Tetragonal HfWO4 from first principles

HfWO4 was derived from HfTiO4 (I-4m2; itself made from TiO2 by substitution) by replacing Ti by W.

We optimised the atoms and lattice with plane-wave PBE in VASP, keeping the symmetry. For comparison we relaxed it with the machine-learned potential PET-OMat-S.

Computing times, on virtual CPUs of a shared server
Method | k-points | One run
PBE (VASP) | 10×10×10 | 2.1 min on 1 CPU
r2SCAN (VASP) | 10×10×10 | 3.4 min on 2 CPUs
PET-OMat-S | n/a | under 1 s on 1 CPU
One run is the wall time to compute the 6-atom cell from scratch, at fixed geometry with those k-points, plus any analysis of its bands, orbitals and charges, which differs between methods.

The density of states is a broadened average over interpolated bands, and can be 20% or more from the value at the Fermi level itself.

data_HfWO4
_symmetry_space_group_name_H-M 'I-4m2'
_symmetry_Int_Tables_number 119
_cell_length_a 4.033
_cell_length_b 4.033
_cell_length_c 9.425
_cell_angle_alpha 90
_cell_angle_beta 90
_cell_angle_gamma 90
loop_
_atom_site_label
_atom_site_fract_x
_atom_site_fract_y
_atom_site_fract_z
O1 0.5 0 0.0287
O2 0 0 0.2366
W1 0.5 0 0.25
Hf1 0 0 0

Property | PBE | PET-OMat-S
Formation energy (eV/atom) | −2.502 | n/a
Volume per atom (Å³) | 12.77 | 13.97
Bulk modulus (GPa) | n/a | 176
Density of states at E_F (states/eV per atom) | 0.47 | n/a

It has no band gap in PBE, and the states at the Fermi level are mainly W d and O p.

At 0 K, PET-OMat-S finds no imaginary vibration in a supercell of 48 atoms.